Computed properties of CuCd2Zn3O6 (P3m1)

CuCd2Zn3O6 was built from MgCd2Zn3O6 (P3m1; itself made from ZnO by substitution) by replacing Mg by Cu.

Method
Structure relaxed by PBE in the program VASP. Relaxed separately: the machine-learned potential PET-OMat-S.

Computing times, on virtual CPUs of a shared server
Method | k-points | One run
PBE (VASP) | 10×10×2 | 2 min on 6 CPUs
PET-OMat-S | n/a | under 1 s on 1 CPU
One run is the wall time to compute the 12-atom cell from scratch, at fixed geometry with those k-points, plus any analysis of its bands, orbitals and charges, which differs between methods.

The density of states is a broadened average over interpolated bands, and can be 20% or more from the value at the Fermi level itself. PBE often misses the gap of magnetic compounds like this one. The spins were started parallel, and another order may lie lower.

Structure
The crystal is trigonal, P3m1 (No. 156), with a = 3.378 Å, c = 16.679 Å. Its sites are O 1b (1/3, 2/3, 0.6983), 1c (2/3, 1/3, 0.8551), 1b (1/3, 2/3, 0.3950), 1c (2/3, 1/3, 0.5479), 1b (1/3, 2/3, 0.0478), 1c (2/3, 1/3, 0.2027); Cu 1c (2/3, 1/3, 0.6680); Zn 1b (1/3, 2/3, 0.8187), 1b (1/3, 2/3, 0.5134), 1b (1/3, 2/3, 0.1661); Cd 1c (2/3, 1/3, 0.9897), 1c (2/3, 1/3, 0.3367).

Stability
At 0 K, PET-OMat-S finds no imaginary vibration in a supercell of 48 atoms.

Properties
Formation energy (eV/atom): PBE gives −1.067
Spin moment per atom (μB): PBE gives 0.06
Volume per atom (Å³): PBE gives 13.73, PET-OMat-S gives 13.72
Bulk modulus (GPa): PET-OMat-S gives 110
Density of states within 0.4 eV of E_F (states/eV per atom): PBE gives 0.26

It has no band gap in PBE, and the states at the Fermi level are mainly Cu d and O p.